Computed properties of Hf3ZrCr2Mn6 (R3m)

Hf3ZrCr2Mn6 was built from Zr2CrMn3 (R-3m) by replacing 75% of the Zr by Hf in an ordered pattern.

PBEsol: plane-wave DFT (our DFT code), gave the structure
SevenNet-0: machine-learned potential, relaxed for itself
LDA: plane-wave DFT (VASP), at the PBEsol geometry

Computing times, on virtual CPUs of a shared AMD EPYC server
Method | k-points | One run
PBEsol (our DFT code) | 7×7×7 | 3 min on 2 CPUs
LDA (VASP) | 7×7×7 | not given
r2SCAN (GPAW) | 7×7×7 | not given
SevenNet-0 | n/a | under 1 s on 1 CPU
PBEsol+DMFT (w2dynamics) | 8×8×8 | not given
One run is the wall time to compute the 12-atom cell from scratch, at fixed geometry with those k-points, plus any analysis of its bands, orbitals and charges, which differs between methods. DMFT's k-points and times are for primitive cells, which can have fewer atoms, and one run covers its bands and all the iterations of its loop.

The formation energy's elemental references include antiferromagnetic fcc Mn. The density of states is a broadened average over interpolated bands, and can be 20% or more from the value at the Fermi level itself. Bulk Hf3ZrCr2Mn6 was computed with parallel spins. At its relaxed geometry under PBEsol, one antiparallel start ends within 15 meV per magnetic atom, so the true order is left open.

Property | Method and value
Formation energy (eV/atom) | PBEsol gives −0.238, SevenNet-0 gives −0.241
Spin moment per atom (μB) | PBEsol gives 0.31, LDA gives 0.23
Volume per atom (Å³) | PBEsol gives 13.86, SevenNet-0 gives 14.40
Density of states within 0.4 eV of E_F (states/eV per atom) | PBEsol gives 1.03, LDA gives 1.19

It has no band gap in PBEsol, and the states at the Fermi level are mainly Mn d. The hybrid HSE06 in our DFT code has no result, as its electronic state failed the program's own checks. Dynamical mean-field theory (PBEsol+DMFT in w2dynamics; U = 4.5 eV and J = 0.7 eV on Cr d; U = 6 eV and J = 0.76 eV on Mn d) describes the paramagnet at 600 K. Such results depend on U and J. The paramagnet is a Fermi liquid. It has a mass enhancement of 1.7 and unscreened d moments of up to 0.7 μB.

At 0 K, SevenNet-0 finds a vibration that is very soft or unstable.

{"space_group": "R3m (No. 160, hexagonal axes)", "abc_angstrom": [4.973, 4.973, 23.306], "angles": [90, 90, 120], "sites": [["Cr", "3a", 0, 0, 0.0001], ["Cr", "3a", 0, 0, 0.4999], ["Mn", "9b", 0.5003, 0.0006, 0.2497], ["Mn", "9b", 0.1666, 0.3332, 0.0836], ["Hf", "3a", 0, 0, 0.813], ["Hf", "3a", 0, 0, 0.3128], ["Zr", "3a", 0, 0, 0.6872], ["Hf", "3a", 0, 0, 0.1871]]}